Relaxed structures: Fe2AlO4

Shear strain was applied to Fe2AlO4 between [001] and [110]. The strain is the decrease of the right angle between them, in hundredths of a radian. Indices refer to the conventional cell of the ordered crystal (Fd-3m). Only the atoms relaxed in the strained cells.

Fe2AlO4 (Fd-3m), spin-polarized, relaxed in PBEsol (GPAW):
{"group": "Fd-3m", "origin": 2, "cell": {"a": 8.288}, "sites": [["Al", "8a", 0.125, 0.125, 0.125], ["Fe", "16d", 0, 0, 0.5], ["O", "32e", 0.0002, 0.0002, 0.7498]]}

Fe2AlO4 (Fd-3m), +1.2% shear strain between [001] and [110], spin-polarized, relaxed in PBEsol (GPAW):
{"group": "C2/m", "cell": {"a": 10.093, "b": 5.86, "c": 5.86, "beta": 124.81}, "sites": [["Al", "4i", 0.125, 0.5, 0.8762], ["Fe", "2a", 0, 0, 0], ["Fe", "2c", 0, 0, 0.5], ["Fe", "4f", 0.25, 0.25, 0.5], ["O", "4i", 0.2494, 0, 0.2502], ["O", "4i", 0.2499, 0.5, 0.2499], ["O", "8j", 0.0002, 0.2496, 0.2498]]}

Fe2AlO4 (Fd-3m), +2.4% shear strain between [001] and [110], spin-polarized, relaxed in PBEsol (GPAW):
{"group": "C2/m", "cell": {"a": 10.036, "b": 5.86, "c": 5.861, "beta": 124.35}, "sites": [["Al", "4i", 0.125, 0.5, 0.8772], ["Fe", "2a", 0, 0, 0], ["Fe", "2c", 0, 0, 0.5], ["Fe", "4f", 0.25, 0.25, 0.5], ["O", "4i", 0.2491, 0, 0.2504], ["O", "4i", 0.2495, 0.5, 0.2491], ["O", "8j", 0.0002, 0.2496, 0.2496]]}

Fe2AlO4 (Fd-3m), +3.6% shear strain between [001] and [110], spin-polarized, relaxed in PBEsol (GPAW):
{"group": "C2/m", "cell": {"a": 9.978, "b": 5.86, "c": 5.861, "beta": 123.88}, "sites": [["Al", "4i", 0.1249, 0.5, 0.8782], ["Fe", "2a", 0, 0, 0], ["Fe", "2c", 0, 0, 0.5], ["Fe", "4f", 0.25, 0.25, 0.5], ["O", "4i", 0.2489, 0, 0.2505], ["O", "4i", 0.2491, 0.5, 0.2484], ["O", "8j", 0.0001, 0.2496, 0.2493]]}
